Orthorhombic Mn4Hf2Si5 from first principles

The starting structure is that of Cr4Hf2Si5 (Ibam), with Cr replaced by Mn.

VASP relaxed the atoms and the lattice in PBE, with PBE PAW potentials (Si, Mn_pv, Hf_pv), a 520 eV cutoff, Gaussian smearing of 0.1 eV and 5×5×5 k-points along the computed cell's own vectors. The spins are collinear and spin–orbit coupling is left out, so no moment has an orbital part. An atom's moment is the part within a sphere round it, so the atoms' moments needn't add up to the cell's. In a test, such moments on V to Ni lay typically 0.2 to 0.4 μB from measured ordered moments. In a test, a search of spin orders like the one below ended with antiparallel spins for three in four known antiferromagnets, and with parallel ones for seven in eight ferromagnets.

Computing times, on virtual CPUs of a shared Intel Xeon server
Method | k-points | Work | Runs | Total CPU time
PBE (VASP) | 5×5×5 | 1 cell of 22 atoms, relaxed | 6 | 16 h
A total includes any relaxation, mostly from another method's geometry, and further runs for band edges, spin states, other properties or references, whose cells and meshes can differ.

The PBE formation energy is against the pure elements, each relaxed by the same method, and has no fitted corrections. In a test on known compounds, such values lay typically 0.05 eV per atom from measured enthalpies, and over 0.18 in one case of ten. It doesn't show whether the crystal is stable against other compounds.

The crystal is orthorhombic (Ibam). Its 22-atom cell in extended XYZ format, in Å:
22
Lattice="0 0 5.0195 7.5067 0 0 -3.7533 7.8748 2.5098" pbc="T T T"
Si -1.571 4.577 2.51
Si 5.324 3.297 5.02
Si 1.571 4.577 5.02
Si 2.183 3.297 2.51
Si 3.753 0 1.255
Si 3.753 0 3.765
Si 6.981 1.051 2.51
Si -3.227 6.824 5.02
Si 0.526 1.051 5.02
Si 3.227 6.824 2.51
Mn 0 3.055 3.765
Mn 3.753 4.82 3.765
Mn 3.753 4.82 6.274
Mn 0 3.055 1.255
Mn -1.895 6.971 2.51
Mn 5.649 0.904 5.02
Mn 1.895 6.971 5.02
Mn 1.858 0.904 2.51
Hf 4.666 2.232 2.51
Hf -0.913 5.643 5.02
Hf 2.841 2.232 5.02
Hf 0.913 5.643 2.51

Spin moments in μB, in the same order of atoms:
PBE: 0.01 −0.01 0.01 −0.01 0.00 0.00 −0.03 0.03 −0.03 0.03 1.87 −1.87 −1.87 1.87 −1.46 1.46 −1.46 1.46 0.03 −0.03 0.03 −0.03

Net spin moment of the 22-atom cell: PBE gives 0.00 μB
Formation energy: PBE gives −0.574 eV/atom
Volume: PBE gives 13.49 Å³ per atom

In PBE the state given has antiparallel spins that cancel, and no gap or one of under 0.1 eV. Its spins started with sizes of 4 μB on some of the Mn. The crystal was first relaxed from a start with parallel spins, and two other patterns of signs were then tried at that geometry. The lower lay 33 meV per atom of Mn below the first state, so it was relaxed in its turn and is the one given. The first had antiparallel spins that don't cancel, with a net moment of 4.36 μB for this cell. An order that wasn't tried may lie lower. The relaxation kept the symmetry of the atoms and their starting spins. Any distortions of under 0.02 Å were then averaged out.